Computed properties of Mg4Al (Immm)

The starting structure is a calculated one from the Alexandria database (agm005544106).

How was it computed?
We optimised the atoms and lattice with plane-wave r2SCAN in VASP, keeping the symmetry. For comparison we relaxed it with PBEsol (VASP).

Computing times, on virtual CPUs of a shared Intel Xeon server
Method | k-points | One run
r2SCAN (VASP) | 12×12×12 | 4 min on 1 CPU
PBEsol (VASP) | 12×12×12 | 1.8 min on 1 CPU
SCAN (VASP) | 12×12×12 | 6.5 min on 1 CPU
HSE06 (VASP) | 10×10×10 | 4 min on 16 CPUs
HSE12s (VASP) | 10×10×10 | 3.7 min on 16 CPUs
One run is the wall time to compute the 5-atom cell from scratch, at fixed geometry with those k-points, plus any analysis of its bands, orbitals and charges, which differs between methods. HSE06 (VASP) takes its exact exchange from every second k-point along each axis. HSE12s (VASP) takes its exact exchange from every second k-point along each axis.

The thermal expansion is from quasi-harmonic theory to first order, for the perfect crystal. Against 74 measured crystals, r2SCAN's mean coefficient was typically 10% off, and one time in ten 30% or more. PBEsol's was no worse, at 9% and 21%. The phonons were computed in supercells, with k-meshes of their own and a smearing of 0.3 eV. The learned potential's expansion is only a rough guide: typically 10% off PBEsol's, and at times a third or more. A metal's electrons add a small part, which the learned potential leaves out. The heat capacity is that of harmonic phonons and any free electrons at the static lattice, with the work of expansion. Against 65 measured crystals, the heat capacity in r2SCAN or PBEsol was typically 1.5% off, and one time in ten 5% or more.

What does the calculation predict?
Property | r2SCAN | PBEsol
Formation energy (eV/atom) | 0.028 | 0.019
Volume per atom (Å³) | 21.00 | 21.09
Mean linear thermal expansion coefficient at 300 K (10⁻⁶/K) | 21.0 | 22.9
Heat capacity at constant pressure at 300 K (J/(K·mol of atoms)) | 24.2 | 24.4

It has no band gap in r2SCAN, and the states at the Fermi level are mainly Mg p, Mg s and Al p. It has none in HSE06 or HSE12s either. The machine-learned potential PET-OMAD-S disagrees on the mean linear thermal expansion coefficient at 300 K, giving 30.3 × 10⁻⁶/K.

What is known of its stability?
At 0 K, r2SCAN finds no imaginary vibration at the zone centre. In r2SCAN it is unstable against its elements.

Where are the atoms?
The crystal is orthorhombic (Immm). Its primitive cell in POSCAR format:
Mg4Al
1.0
-3.123 0 0
0 4.3175 0
1.5615 -2.1588 -7.7871
Mg Al
4 1
Direct
0.8019 0.8019 0.6038
0.1981 0.1981 0.3962
0.5951 0.5951 0.1902
0.4049 0.4049 0.8098
0 0 0